Relaxed structures: NbAu2

In NbAu2, every Nb atom was replaced by Mn, Zr or Hf. Each began in the structure of NbAu2, and the atoms and the lattice relaxed within its symmetry.

NbAu2 (I4/mmm), relaxed in BLYP (VASP):
{"group": "I4/mmm", "cell": {"a": 2.996, "c": 12.714}, "sites": [["Au", "4e", 0, 0, 0.3408], ["Nb", "2a", 0, 0, 0]]}

NbAu2 (I4/mmm), relaxed in WC (SIESTA):
{"group": "I4/mmm", "cell": {"a": 2.904, "c": 12.218}, "sites": [["Au", "4e", 0, 0, 0.3369], ["Nb", "2a", 0, 0, 0]]}

MnAu2 (I4/mmm), spin-polarized, relaxed in BLYP (VASP):
{"group": "I4/mmm", "cell": {"a": 3.509, "c": 8.879}, "sites": [["Au", "4e", 0, 0, 0.3401], ["Mn", "2a", 0, 0, 0]]}

MnAu2 (I4/mmm), spin-polarized, relaxed in WC (SIESTA):
{"group": "I4/mmm", "cell": {"a": 3.318, "c": 8.878}, "sites": [["Au", "4e", 0, 0, 0.3407], ["Mn", "2a", 0, 0, 0]]}

ZrAu2 (I4/mmm), relaxed in BLYP (VASP):
{"group": "I4/mmm", "cell": {"a": 3.686, "c": 8.956}, "sites": [["Au", "4e", 0, 0, 0.3338], ["Zr", "2a", 0, 0, 0]]}

ZrAu2 (I4/mmm), relaxed in OFR2 (VASP):
{"group": "I4/mmm", "cell": {"a": 3.552, "c": 8.734}, "sites": [["Au", "4e", 0, 0, 0.3316], ["Zr", "2a", 0, 0, 0]]}

ZrAu2 (I4/mmm), relaxed in HSE06 (our DFT code):
{"group": "I4/mmm", "cell": {"a": 3.57, "c": 8.773}, "sites": [["Au", "4e", 0, 0, 0.3312], ["Zr", "2a", 0, 0, 0]]}

ZrAu2 (I4/mmm), relaxed in WC (SIESTA):
{"group": "I4/mmm", "cell": {"a": 3.531, "c": 8.811}, "sites": [["Au", "4e", 0, 0, 0.332], ["Zr", "2a", 0, 0, 0]]}

HfAu2 (I4/mmm), relaxed in BLYP (VASP):
{"group": "I4/mmm", "cell": {"a": 3.66, "c": 8.877}, "sites": [["Au", "4e", 0, 0, 0.3346], ["Hf", "2a", 0, 0, 0]]}

HfAu2 (I4/mmm), relaxed in OFR2 (VASP):
{"group": "I4/mmm", "cell": {"a": 3.526, "c": 8.649}, "sites": [["Au", "4e", 0, 0, 0.3326], ["Hf", "2a", 0, 0, 0]]}

ZrAu2 (I4/mmm), held on the lattice of NbAu2, relaxed in r2SCAN (our DFT code):
{"group": "I4/mmm", "cell": {"a": 2.911, "c": 12.353}, "sites": [["Au", "4e", 0, 0, 0.3339], ["Zr", "2a", 0, 0, 0]]}

ZrAu2 (I4/mmm), held on the lattice of NbAu2, relaxed in PBEsol (our DFT code):
{"group": "I4/mmm", "cell": {"a": 2.885, "c": 12.238}, "sites": [["Au", "4e", 0, 0, 0.3335], ["Zr", "2a", 0, 0, 0]]}

ZrAu2 (I4/mmm), held on the lattice of NbAu2, relaxed in BLYP (VASP):
{"group": "I4/mmm", "cell": {"a": 2.996, "c": 12.717}, "sites": [["Au", "4e", 0, 0, 0.3368], ["Zr", "2a", 0, 0, 0]]}

ZrAu2 (I4/mmm), held on the lattice of NbAu2, relaxed in OFR2 (VASP):
{"group": "I4/mmm", "cell": {"a": 2.891, "c": 12.265}, "sites": [["Au", "4e", 0, 0, 0.3337], ["Zr", "2a", 0, 0, 0]]}

ZrAu2 (I4/mmm), held on the lattice of NbAu2, relaxed in HSE06 (our DFT code):
{"group": "I4/mmm", "cell": {"a": 2.913, "c": 12.28}, "sites": [["Au", "4e", 0, 0, 0.3334], ["Zr", "2a", 0, 0, 0]]}

ZrAu2 (I4/mmm), held on the lattice of NbAu2, relaxed in WC (SIESTA):
{"group": "I4/mmm", "cell": {"a": 2.904, "c": 12.22}, "sites": [["Au", "4e", 0, 0, 0.3334], ["Zr", "2a", 0, 0, 0]]}
